SrMgBi (I4/mmm)

This crystal was derived from CaMgSb (I4/mmm) by replacing Ca by Sr, then replacing Sb by Bi.

VASP relaxed the cell in r2SCAN, with PBE PAW potentials (Mg, Sr_sv, Bi_d), a 450 eV cutoff, Gaussian smearing of 0.02 eV. A copy was also relaxed with PBEsol (VASP), the machine-learned potential PET-OMat-S and SOGGA (VASP).

Computing times, on virtual CPUs of a shared Intel Xeon server
Method | k-points | One run
r2SCAN (VASP) | 6×6×6 | 2.6 min on 1 CPU
PBEsol (VASP) | 6×6×6 | 2.1 min on 1 CPU
SOGGA (VASP) | 6×6×6 | 52 s on 1 CPU
rSCAN (VASP) | 6×6×6 | 6.4 min on 1 CPU
HSE06 (VASP) | 4×4×4 | 3.9 min on 16 CPUs
PET-OMat-S | n/a | under 1 s on 1 CPU
One run is the wall time to compute the 6-atom cell from scratch, at fixed geometry with those k-points, plus any analysis of its bands, orbitals and charges, which differs between methods. Semilocal runs correct the energies, forces and stresses of HSE06 (VASP) for a coarse k-mesh, and a single run's time leaves them out.

SOGGA is a GGA for solids, which keeps the gradient expansion to second order.

The crystal is tetragonal (I4/mmm). Its primitive cell in fractional coordinates:
a, b, c = 4.69, 4.69, 9.159 Å; α, β, γ = 104.84°, 75.16°, 90°
Mg 0.5 0 0
Mg 0 0.5 0
Sr 0.1661 0.8339 0.6679
Sr 0.8339 0.1661 0.3321
Bi 0.3732 0.6268 0.2536
Bi 0.6268 0.3732 0.7464

Property | r2SCAN | PBEsol | PET-OMat-S | SOGGA
Formation energy (eV/atom) | −0.739 | −0.652 | −0.586 | −0.635
Volume per atom (Å³) | 31.30 | 30.44 | 31.77 | 30.22
Bulk modulus (GPa) | n/a | n/a | 33 | n/a

It has no band gap in r2SCAN. It has none in HSE06 either.

At 0 K, PET-OMat-S finds no imaginary vibration in a supercell of 24 atoms.